Computed properties of NbW2MoS5Te3 (Pm)

NbW2MoS5Te3 was derived from W3MoS5Te3 (Pm; itself made from WS2 by substitution) by replacing 33.3% of the W by Nb in an ordered pattern.

Method
Structure relaxed by r2SCAN+D3(BJ) in the program VASP. Relaxed separately: rev-vdW-DF2 (VASP).

Computing times, on virtual CPUs of a shared AMD EPYC server
Method | k-points | One run
r2SCAN+D3(BJ) (VASP) | 6×10×3 | not given
r2SCAN+D3(BJ) (GPAW) | 6×10×3 | 7.7 min on 8 CPUs
rev-vdW-DF2 (VASP) | 6×10×3 | not given
SCAN (VASP) | 6×10×3 | not given
One run is the wall time to compute the 12-atom cell from scratch, at fixed geometry with those k-points, plus any analysis of its bands, orbitals and charges, which differs between methods.

The formation energy's elemental references include the S8 molecule. The density of states is a broadened average over interpolated bands, and can be 20% or more from the value at the Fermi level itself.

Structure
The crystal is monoclinic, Pm (No. 6), with a = 5.762 Å, b = 3.278 Å, c = 13.324 Å, β = 90.2°. Its sites are S 1a (0.334, 0, 0.3662), 1a (0.335, 0, 0.1381), 1b (0.165, 1/2, 0.6252), 1b (0.837, 1/2, 0.3659), 1b (0.833, 1/2, 0.1379); Mo 1b (0.851, 1/2, 0.7437); Te 1b (0.162, 1/2, 0.8971), 1a (0.667, 0, 0.8818), 1a (0.667, 0, 0.6000); Nb 1a (0.315, 0, 0.7401); W 1b (0.167, 1/2, 0.2517), 1a (0.667, 0, 0.2523).

Properties
Method | Formation energy (eV/atom) | Volume per atom (Å³) | Density of states within 0.4 eV of E_F (states/eV per atom)
r2SCAN+D3(BJ) | −0.710 | 20.97 | 0.31
rev-vdW-DF2 | −0.685 | 20.92 | 0.38

It has no band gap in r2SCAN+D3(BJ), and the states at the Fermi level are mainly Mo d, Nb d and Te p.

Stability
Its r2SCAN+D3(BJ) energy of mixing from W3MoS5Te3 and Nb3MoS5Te3 in the Pm structure is +17 meV/atom.